Crystal record: K3NaN4I2 (Cm)

This crystal was modelled from K2N2Cl (C2/m) by replacing 25% of the K by Na in an ordered pattern, then replacing Cl by I.

How was it computed?
The DFT code relaxed the cell in r2SCAN, with the DFT code's soft PAW datasets, plane waves to 500 eV, Gaussian smearing of 0.1 eV. A copy was also relaxed with the hybrid HSE06 and PBEsol.

Computing times, on virtual CPUs of a shared AMD EPYC server
Method | k-points | One run
r2SCAN | 8×5×8 | 4 min on 1 CPU
PBEsol | 8×5×8 | 2 min on 1 CPU
r2SCAN+SOC | 8×5×8 | 3.9 min on 4 CPUs
HSEsol | 8×5×8 | 83 s on 12 CPUs
HSE06 | 8×5×8 | 89 s on 12 CPUs
One run is the wall time to compute the 10-atom cell from scratch, at fixed geometry with those k-points, plus any analysis of its bands, orbitals and charges, which differs between methods.

The formation energy's elemental references include the I2 molecule. HSE06 tends to make a metal's bands too wide and its moments too large, so a GGA is often nearer to measurement. The density of states is a broadened average over interpolated bands, and can be 20% or more from the value at the Fermi level itself.

What does the calculation predict?
Property | r2SCAN | HSE06 | PBEsol
Formation energy (eV/atom) | −0.736 | −0.562 | −0.662
Volume per atom (Å³) | 27.06 | 29.17 | 26.36
Bulk modulus (GPa) | n/a | n/a | 13
Density of states at E_F (states/eV per atom) | 0.61 | 0.34 | 0.61
Shear modulus (GPa) | n/a | n/a | 7
Debye temperature from elasticity (K) | n/a | n/a | 169

It has no band gap in r2SCAN, and the states at the Fermi level are mainly N p. It has none in HSEsol or HSE06 either.

What is known of its stability?
At 0 K, r2SCAN finds no imaginary vibration at the zone centre.

Where are the atoms?
The crystal is monoclinic (Cm). Its primitive cell in extended XYZ format, in Å:
10
Lattice="0 4.4911 0 -7.9262 0 -0.1157 0.8931 -2.2456 7.6149" pbc="T T T"
N -6.138 0 4.07
N -2.058 2.246 4.034
N -5.148 0 3.435
N -0.996 2.246 3.58
I 0.847 2.246 7.564
I -2.924 0 7.373
Na -0.181 0 5.612
K -4.479 2.246 5.305
K -2.693 0 2.124
K -6.54 2.246 2.071